Relaxed structures: LuAu2In

One point defect at a time was put into LuAu2In: In vacancy; Lu vacancy. The perfect cell has 32 atoms. Its lattice was held, and the atoms relaxed.

A neutral In vacancy in LuAu2In (Fm-3m), 32-atom cell, relaxed in r2SCAN (VASP):
{"group": "Fm-3m", "cell": {"a": 13.74}, "sites": [["Au", "32f", 0.1185, 0.1185, 0.1185], ["Au", "32f", 0.1259, 0.1259, 0.3741], ["In", "4b", 0, 0, 0.5], ["In", "24d", 0, 0.25, 0.25], ["Lu", "8c", 0.25, 0.25, 0.25], ["Lu", "24e", 0, 0, 0.2509]]}

A neutral In vacancy in LuAu2In (Fm-3m), 32-atom cell, relaxed in PBEsol (GPAW):
{"group": "Fm-3m", "cell": {"a": 13.625}, "sites": [["Au", "32f", 0.1199, 0.1199, 0.1199], ["Au", "32f", 0.1254, 0.1254, 0.3746], ["In", "4b", 0, 0, 0.5], ["In", "24d", 0, 0.25, 0.25], ["Lu", "8c", 0.25, 0.25, 0.25], ["Lu", "24e", 0, 0, 0.2502]]}

A neutral Lu vacancy in LuAu2In (Fm-3m), 32-atom cell, relaxed in r2SCAN (VASP):
{"group": "Fm-3m", "cell": {"a": 13.74}, "sites": [["Au", "32f", 0.1094, 0.1094, 0.3906], ["Au", "32f", 0.1278, 0.1278, 0.1278], ["In", "8c", 0.25, 0.25, 0.25], ["In", "24e", 0, 0, 0.2454], ["Lu", "4a", 0, 0, 0], ["Lu", "24d", 0, 0.25, 0.25]]}

A neutral Lu vacancy in LuAu2In (Fm-3m), 32-atom cell, relaxed in PBEsol (GPAW):
{"group": "Fm-3m", "cell": {"a": 13.625}, "sites": [["Au", "32f", 0.1111, 0.1111, 0.3889], ["Au", "32f", 0.1271, 0.1271, 0.1271], ["In", "8c", 0.25, 0.25, 0.25], ["In", "24e", 0, 0, 0.2462], ["Lu", "4a", 0, 0, 0], ["Lu", "24d", 0, 0.25, 0.25]]}
